Relaxed structures: InAlSe3

Films of InAlSe3 with (11-20) faces were cut to different thicknesses. Each has the bulk's composition, and bare surfaces. The in-plane lattice was held at the bulk's, and all atoms relaxed.

InAlSe3 (R3c), relaxed in PBEsol (GPAW):
{"group": "R3c", "cell": {"a": 6.643, "c": 17.76}, "sites": [["Al", "6a", 0, 0, 0.3489], ["In", "6a", 0, 0, 0.142], ["Se", "18b", 0.0483, 0.3526, 0.4197]]}

The (11-20) surface of InAlSe3 (R3c), 6.6 Å film, relaxed in PBEsol (GPAW):
20
Lattice="9.6895 0.0002 0 -0.5808 7.0299 0 0 0 18.9852" pbc="T T F"
Se 8.462 1.134 6.599
Se 2.377 3.546 6.662
Se 5.477 5.731 6.765
In 6.144 1.251 7.91
Al 7.612 6.094 8.044
In 0.862 1.949 8.066
Al 3.53 5.039 8.097
Se 0.324 6.116 8.401
Se 3.713 0.646 8.609
Se 7.042 3.643 8.904
Se 7.332 0.128 10.081
Se 3.423 4.161 10.376
Se 0.615 2.601 10.584
Al 3.82 1.524 10.888
Al 7.903 2.579 10.941
In 0.572 5.464 10.919
In 5.853 4.766 11.076
Se 5.768 2.216 12.22
Se 2.667 0.031 12.323
Se 8.172 4.649 12.386

The (11-20) surface of InAlSe3 (R3c), 10.0 Å film, relaxed in PBEsol (GPAW):
30
Lattice="9.6895 0.0002 0 -0.5808 7.0299 0 0 0 22.3067" pbc="T T F"
Se 2.547 3.845 6.242
Se 8.206 1.261 6.681
Se 6.003 4.935 6.824
In 0.446 3.055 7.575
Al 3.754 5.313 7.712
In 6.014 2.291 7.834
Al 7.552 6.289 8.24
Se 3.916 0.751 8.268
Se 0.171 5.62 8.379
Se 7.349 3.331 9.726
Se 3.623 4.225 9.859
Se 0.686 1.979 9.953
Se 6.522 6.91 10.317
Al 3.066 1.799 10.65
In 0.903 4.635 10.825
In 5.748 4.635 11.482
Al 7.911 1.799 11.656
Se 1.678 6.91 11.99
Se 5.531 1.98 12.354
Se 8.468 4.225 12.447
Se 2.505 3.331 12.581
Se 5.016 5.62 13.927
Se 8.76 0.751 14.039
Al 2.707 6.289 14.067
In 1.169 2.291 14.473
Al 8.598 5.313 14.595
In 5.29 3.056 14.732
Se 1.158 4.935 15.483
Se 3.362 1.261 15.626
Se 7.391 3.846 16.065

The (11-20) surface of InAlSe3 (R3c), 13.3 Å film, relaxed in PBEsol (GPAW):
40
Lattice="9.6895 0.0002 0 -0.5808 7.0299 0 0 0 25.6282" pbc="T T F"
Se 2.68 3.816 6.33
Se 8.564 1.35 6.708
Se 5.748 5.835 6.729
In 0.652 3.036 7.717
Al 3.636 5.323 7.879
In 6.128 1.343 8.038
Al 7.765 6.276 8.064
Se 3.624 0.72 8.462
Se 0.314 5.604 8.496
Se 7.074 3.526 9.203
Se 3.431 4.254 10.064
Se 6.711 7.024 10.087
Se 0.716 2.217 10.248
Al 3.195 1.683 10.783
In 0.89 4.909 11.096
Al 7.942 2.143 11.155
In 5.741 4.761 11.242
Se 5.45 2.14 11.972
Se 8.278 4.403 12.329
Se 1.964 6.965 12.372
Se 8.569 0.888 13.299
Se 2.254 3.45 13.256
Se 5.16 5.655 13.657
In 6.031 1.246 14.387
In 1.18 1.394 14.532
Al 7.652 5.658 14.473
Al 2.904 5.198 14.846
Se 0.425 5.732 15.38
Se 7.002 3.509 15.541
Se 3.722 0.739 15.564
Se 7.365 0.011 16.425
Se 0.605 2.089 17.133
Se 3.334 4.235 17.166
Al 8.056 2.761 17.564
In 5.837 4.858 17.59
Al 3.927 1.808 17.75
In 0.362 6.551 17.911
Se 6.039 2.32 18.899
Se 8.274 4.865 18.92
Se 2.971 0.301 19.298
